Relaxed structures: LaCuO3

In LaCuO3, every La atom was replaced by Y, Nd or Sm. Each began in the structure of LaCuO3, and the atoms and the lattice relaxed within its symmetry.

LaCuO3 (Pm-3m), unstable to distortion according to a learned potential, relaxed in PBEsol (VASP):
{"group": "Pm-3m", "cell": {"a": 3.821}, "sites": [["Cu", "1a", 0, 0, 0], ["La", "1b", 0.5, 0.5, 0.5], ["O", "3d", 0, 0, 0.5]]}

LaCuO3 (Pm-3m), unstable to distortion according to a learned potential, relaxed in LDA (Quantum ESPRESSO):
{"group": "Pm-3m", "cell": {"a": 3.785}, "sites": [["Cu", "1a", 0, 0, 0], ["La", "1b", 0.5, 0.5, 0.5], ["O", "3d", 0, 0, 0.5]]}

YCuO3 (Pm-3m), unstable to distortion according to a learned potential, relaxed in PBEsol (VASP):
{"group": "Pm-3m", "cell": {"a": 3.735}, "sites": [["Cu", "1a", 0, 0, 0], ["O", "3d", 0, 0, 0.5], ["Y", "1b", 0.5, 0.5, 0.5]]}

YCuO3 (Pm-3m), unstable to distortion according to a learned potential, relaxed in LDA (Quantum ESPRESSO):
{"group": "Pm-3m", "cell": {"a": 3.696}, "sites": [["Cu", "1a", 0, 0, 0], ["O", "3d", 0, 0, 0.5], ["Y", "1b", 0.5, 0.5, 0.5]]}

SmCuO3 (Pm-3m), spin-polarized, unstable to distortion according to a learned potential, relaxed in PBEsol (VASP):
{"group": "Pm-3m", "cell": {"a": 3.77}, "sites": [["Cu", "1a", 0, 0, 0], ["O", "3d", 0, 0, 0.5], ["Sm", "1b", 0.5, 0.5, 0.5]]}

YCuO3 (Pm-3m), held on the lattice of LaCuO3, relaxed in PBEsol (VASP):
{"group": "Pm-3m", "cell": {"a": 3.821}, "sites": [["Cu", "1a", 0, 0, 0], ["O", "3d", 0, 0, 0.5], ["Y", "1b", 0.5, 0.5, 0.5]]}
